YTi2AlC (P4/mmm)

This crystal was derived from Y3AlC (Pm-3m) by replacing 66.7% of the Y by Ti in an ordered pattern.

r2SCAN: meta-GGA DFT (VASP), gave the structure
HSE06: hybrid DFT (VASP), at the r2SCAN geometry
PBEsol: plane-wave DFT (VASP), relaxed for itself

Computing times, on virtual CPUs of a shared Intel Xeon server
Method | k-points | One run
r2SCAN (VASP) | 8×8×8 | not given
PBEsol (VASP) | 8×8×8 | not given
rSCAN (Quantum ESPRESSO) | 8×8×8 | 4.5 min on 4 CPUs
SCAN+rVV10 (VASP) | 8×8×8 | not given
HSE06 (VASP) | 8×8×8 | not given
One run is the wall time to compute the 5-atom cell from scratch, at fixed geometry with those k-points, plus any analysis of its bands, orbitals and charges, which differs between methods. HSE06 (VASP) takes its exact exchange from every second k-point along each axis.

A machine-learned potential finds that this structure, once disturbed, distorts and gains at least 13 meV per atom. The formation energy's elemental references include diamond-cubic C. HSE06 tends to make a metal's bands too wide and its moments too large, so a GGA is often nearer to measurement. The density of states is a broadened average over interpolated bands, and can be 20% or more from the value at the Fermi level itself.

data_YTi2AlC
_symmetry_space_group_name_H-M 'P4/mmm'
_symmetry_Int_Tables_number 123
_cell_length_a 4.271
_cell_length_b 4.271
_cell_length_c 4.728
_cell_angle_alpha 90
_cell_angle_beta 90
_cell_angle_gamma 90
loop_
_atom_site_label
_atom_site_fract_x
_atom_site_fract_y
_atom_site_fract_z
C1 0.5 0.5 0.5
Al1 0 0 0
Ti1 0 0.5 0.5
Y1 0.5 0.5 0

Property | r2SCAN | HSE06 | PBEsol
Formation energy (eV/atom) | −0.501 | n/a | −0.440
Volume per atom (Å³) | 17.25 | n/a | 16.82
Bulk modulus (GPa) | n/a | n/a | 126
Density of states within 0.4 eV of E_F (states/eV per atom) | 0.72 | 0.54 | 0.73
Shear modulus (GPa) | n/a | n/a | 87

It has no band gap in r2SCAN, and the states at the Fermi level are mainly Ti d. It has none in HSE06 either. RPA@r2SCAN in the program VASP has no result, as it didn't converge within the allowed steps.

At 0 K, PBEsol finds no imaginary vibration at the zone centre, though the machine-learned potential PET-OMAD-S finds it unstable, with imaginary vibration in a supercell of 40 atoms (down to 55i cm⁻¹).